Relaxed structures: MnFe2Ni

In MnFe2Ni, every Mn atom was replaced by Cr or Co. Each began in the structure of MnFe2Ni, and the atoms and the lattice relaxed within its symmetry.

CoFe2Ni (P4mm), spin-polarized, relaxed in PBE (VASP):
{"group": "P4mm", "cell": {"a": 2.463, "c": 7.475}, "sites": [["Co", "1a", 0, 0, 0.5083], ["Fe", "1a", 0, 0, 0.9933], ["Fe", "1b", 0.5, 0.5, 0.2539], ["Ni", "1b", 0.5, 0.5, 0.7445]]}
